Relaxed structures: SiS2

A uniaxial stress strained SiS2 along [010]. Positive strain is tensile. The atoms and the rest of the lattice relaxed, so that the only stress is the imposed one.

SiS2 (Ibam), relaxed in PBE+D3 (SIESTA):
{"group": "Ibam", "cell": {"a": 5.426, "b": 9.697, "c": 5.596}, "sites": [["S", "8j", 0.2179, 0.1191, 0.5], ["Si", "4a", 0, 0, 0.25]]}

SiS2 (Ibam), -0.75% uniaxial strain along [010], relaxed in PBE+D3(BJ) (VASP):
{"group": "Ibam", "cell": {"a": 5.422, "b": 9.474, "c": 5.522}, "sites": [["S", "8j", 0.2168, 0.1199, 0.5], ["Si", "4a", 0, 0, 0.25]]}

SiS2 (Ibam), -0.75% uniaxial strain along [010], relaxed in PBE+D3 (SIESTA):
{"group": "Ibam", "cell": {"a": 5.457, "b": 9.626, "c": 5.598}, "sites": [["S", "8j", 0.2174, 0.1194, 0.5], ["Si", "4a", 0, 0, 0.25]]}

SiS2 (Ibam), -1.5% uniaxial strain along [010], relaxed in PBE+D3(BJ) (VASP):
{"group": "Ibam", "cell": {"a": 5.452, "b": 9.402, "c": 5.523}, "sites": [["S", "8j", 0.2163, 0.1204, 0.5], ["Si", "4a", 0, 0, 0.25]]}

SiS2 (Ibam), -1.5% uniaxial strain along [010], relaxed in PBE+D3 (SIESTA):
{"group": "Ibam", "cell": {"a": 5.487, "b": 9.553, "c": 5.599}, "sites": [["S", "8j", 0.217, 0.1198, 0], ["Si", "4a", 0, 0, 0.25]]}

SiS2 (Ibam), -2.25% uniaxial strain along [010], relaxed in PBE+D3(BJ) (VASP):
{"group": "Ibam", "cell": {"a": 5.485, "b": 9.331, "c": 5.525}, "sites": [["S", "8j", 0.2156, 0.1208, 0], ["Si", "4a", 0, 0, 0.25]]}

SiS2 (Ibam), -2.25% uniaxial strain along [010], relaxed in PBE+D3 (SIESTA):
{"group": "Ibam", "cell": {"a": 5.526, "b": 9.48, "c": 5.602}, "sites": [["S", "8j", 0.2163, 0.1202, 0], ["Si", "4a", 0, 0, 0.25]]}

SiS2 (Ibam), -2.25% uniaxial strain along [010], other dimensions held, relaxed in PBE+D3(BJ) (VASP):
{"group": "Ibam", "cell": {"a": 5.392, "b": 9.331, "c": 5.52}, "sites": [["S", "8j", 0.2189, 0.1211, 0.5], ["Si", "4a", 0, 0, 0.25]]}

SiS2 (Ibam), -2.25% uniaxial strain along [010], other dimensions held, relaxed in PBE+D3 (SIESTA):
{"group": "Ibam", "cell": {"a": 5.427, "b": 9.48, "c": 5.596}, "sites": [["S", "8j", 0.2197, 0.1205, 0.5], ["Si", "4a", 0, 0, 0.25]]}
